Computed properties of Nb4Co6SiGe (P-6m2)

Nb4Co6SiGe was built from Nb2Co3Si (P63/mmc) by making a 2 + 2 superlattice of Si and Ge (0001) planes.

Method
The geometry is from r2SCAN (VASP, 500 eV cutoff) under symmetry constraints. Values from PBEsol (GPAW) and the machine-learned potential MACE-MPA-0 follow a separate relaxation.

Computing times, on virtual CPUs of a shared Intel Xeon server
Method | k-points | One run
r2SCAN (VASP) | 8×8×2 | not given
r2SCAN (GPAW) | 8×8×2 | 41 min on 8 CPUs
PBEsol (GPAW) | 8×8×2 | 5.2 min on 8 CPUs
MACE-MPA-0 | n/a | under 1 s on 1 CPU
One run is the wall time to compute the 24-atom cell from scratch, at fixed geometry with those k-points, plus any analysis of its bands, orbitals and charges, which differs between methods.

The properties listed below are for a state with no moment on Co. The density of states is a broadened average over interpolated bands, and can be 20% or more from the value at the Fermi level itself. The k-mesh alone can make changes of about 3% in the density of states, so its trend here is hardly resolved.

Properties
Property | r2SCAN | PBEsol | MACE-MPA-0
Formation energy (eV/atom) | −0.304 | −0.460 | −0.393
Volume per atom (Å³) | 12.74 | 12.62 | 12.96
Bulk modulus (GPa) | n/a | n/a | 227
Density of states within 0.4 eV of E_F (states/eV per atom) | 1.06 | 1.15 | n/a

It has no band gap in r2SCAN, and the states at the Fermi level are mainly Co d and Nb d.

Stability
At 0 K, MACE-MPA-0 finds no imaginary vibration at the zone centre.

Structure
Hexagonal, P-6m2 (No. 187), with a = 4.836 Å, c = 15.097 Å
Ge 2g (0, 0, 0.1271)
Si 2g (0, 0, 0.3770)
Co 3j (0.3425, 0.1713, 0), 3k (0.3405, 0.1702, 1/2), 6n (0.1708, 0.3416, 0.2544)
Nb 2h (1/3, 2/3, 0.0943), 2h (1/3, 2/3, 0.4057), 2i (2/3, 1/3, 0.3445), 2i (2/3, 1/3, 0.1557)